Relaxed structures: MgZnO2

Biaxial strain was applied to MgZnO2 in the (0001) plane. Positive strain is tensile. Indices refer to the conventional cell of the ordered crystal (R-3m). On the cubic axes of the simpler crystal in which Mg and Zn aren't told apart, (0001) is of the type {111}. The atoms and the rest of the lattice relaxed, so that the only stress is the imposed one.

MgZnO2 (R-3m), -0.5% biaxial strain in the (0001) plane, relaxed in LDA (VASP):
{"group": "R-3m", "cell": {"a": 2.959, "c": 14.492}, "sites": [["Mg", "3a", 0, 0, 0], ["O", "6c", 0, 0, 0.2523], ["Zn", "3b", 0, 0, 0.5]]}

MgZnO2 (R-3m), -1% biaxial strain in the (0001) plane, relaxed in LDA (VASP):
{"group": "R-3m", "cell": {"a": 2.944, "c": 14.54}, "sites": [["Mg", "3a", 0, 0, 0], ["O", "6c", 0, 0, 0.2524], ["Zn", "3b", 0, 0, 0.5]]}

MgZnO2 (R-3m), -1.5% biaxial strain in the (0001) plane, relaxed in LDA (VASP):
{"group": "R-3m", "cell": {"a": 2.929, "c": 14.588}, "sites": [["Mg", "3a", 0, 0, 0], ["O", "6c", 0, 0, 0.2525], ["Zn", "3b", 0, 0, 0.5]]}

MgZnO2 (R-3m), -1.5% biaxial strain in the (0001) plane, other dimensions held, relaxed in LDA (VASP):
{"group": "R-3m", "cell": {"a": 2.929, "c": 14.445}, "sites": [["Mg", "3a", 0, 0, 0], ["O", "6c", 0, 0, 0.2525], ["Zn", "3b", 0, 0, 0.5]]}
